Crystal record: In3GaAlP5 (Imm2)

The starting structure is that of InP (F-43m), with 1/5 of the In replaced by Al and 1/5 of the In replaced by Ga in one ordered arrangement.

The geometry is from PBEsol (VASP, 450 eV cutoff) under symmetry constraints. Single-point runs followed with r2SCAN (VASP). Values from the machine-learned potential SevenNet-0 follow a separate relaxation.

Computing times, on virtual CPUs of a shared Intel Xeon server
Method | k-points | One run
PBEsol (VASP) | 6×6×6 | 6.2 min on 1 CPU
r2SCAN (VASP) | 6×6×6 | 8.7 min on 2 CPUs
SevenNet-0 | n/a | under 1 s on 1 CPU
One run is the wall time to compute the 10-atom cell from scratch, at fixed geometry with those k-points, plus any analysis of its bands, orbitals and charges, which differs between methods.

The formation energy's elemental references include orthorhombic P.

The crystal is orthorhombic (Imm2). Its primitive cell in extended XYZ format, in Å:
10
Lattice="0 -4.0314 0 -4.0312 0 0 2.0156 -2.0157 -14.2856" pbc="T T T"
Al 0 -4.031 -0.044
P -2.016 -4.031 -4.382
P 0 -2.016 -6.958
P -2.016 -4.031 -10
P 0 -2.016 -13.047
P 0 -2.016 -1.326
Ga 0 -4.031 -5.67
In -2.016 -2.016 -2.857
In -2.016 -2.016 -8.485
In 0 -4.031 -11.516

Property | PBEsol | SevenNet-0 | r2SCAN
Band gap (eV) | 1.08 | n/a | 1.62
Formation energy (eV/atom) | −0.299 | −0.330 | n/a
Volume per atom (Å³) | 23.22 | 24.02 | n/a
Bulk modulus (GPa) | 74 | 65 | n/a

In PBEsol the gap is direct; the valence edge is mainly P p; the conduction edge is mainly P s, In s and Ga s.

At 0 K, PBEsol finds no imaginary vibration at the zone centre.